Relaxed structures: In2GaAlAs4

In In2GaAlAs4, one Ga atom in 4 was replaced by Si or Hg. All runs used one cell of 32 atoms, in which the atoms and the lattice relaxed.

In2GaAlAs4 (R3m), relaxed in LDA (Quantum ESPRESSO):
{"group": "R3m", "cell": {"a": 4.122, "c": 40.403}, "sites": [["Al", "3a", 0, 0, 0.2521], ["As", "3a", 0, 0, 0.0577], ["As", "3a", 0, 0, 0.3126], ["As", "3a", 0, 0, 0.5673], ["As", "3a", 0, 0, 0.8121], ["Ga", "3a", 0, 0, 0.9976], ["In", "3a", 0, 0, 0.5026], ["In", "3a", 0, 0, 0.7479]]}

Si substituting for Ga in In2GaAlAs4 (R3m), 1 in 4, relaxed in LDA (Quantum ESPRESSO):
{"group": "R3m", "cell": {"a": 8.26, "c": 40.353}, "sites": [["Al", "3a", 0, 0, 0.748], ["Al", "9b", 0.0026, 0.5013, 0.7479], ["As", "3a", 0, 0, 0.1875], ["As", "3a", 0, 0, 0.4316], ["As", "3a", 0, 0, 0.6875], ["As", "3a", 0, 0, 0.9439], ["As", "9b", 0, 0.5, 0.1881], ["As", "9b", 0.0003, 0.5002, 0.4328], ["As", "9b", 0.0012, 0.5006, 0.9422], ["As", "9b", 0.0053, 0.5027, 0.6869], ["Ga", "9b", 0.1682, 0.3364, 0.3355], ["In", "3a", 0, 0, 0.2516], ["In", "3a", 0, 0, 0.4971], ["In", "9b", 0.0008, 0.5004, 0.4976], ["In", "9b", 0.0012, 0.5006, 0.2525], ["Si", "3a", 0, 0, 0.0026]]}

Hg substituting for Ga in In2GaAlAs4 (R3m), 1 in 4, relaxed in LDA (Quantum ESPRESSO):
{"group": "R3m", "cell": {"a": 8.255, "c": 40.671}, "sites": [["Al", "3a", 0, 0, 0.2523], ["Al", "9b", 0.0037, 0.5018, 0.2519], ["As", "3a", 0, 0, 0.0591], ["As", "3a", 0, 0, 0.3127], ["As", "3a", 0, 0, 0.5659], ["As", "3a", 0, 0, 0.812], ["As", "9b", 0.0004, 0.5002, 0.5676], ["As", "9b", 0.0013, 0.5007, 0.0575], ["As", "9b", 0.0128, 0.5064, 0.3115], ["As", "9b", 0.1668, 0.3335, 0.1459], ["Ga", "9b", 0.1679, 0.3358, 0.3308], ["Hg", "3a", 0, 0, 0.9959], ["In", "3a", 0, 0, 0.5026], ["In", "3a", 0, 0, 0.7478], ["In", "9b", 0.0006, 0.5003, 0.5032], ["In", "9b", 0.0011, 0.5006, 0.7488]]}
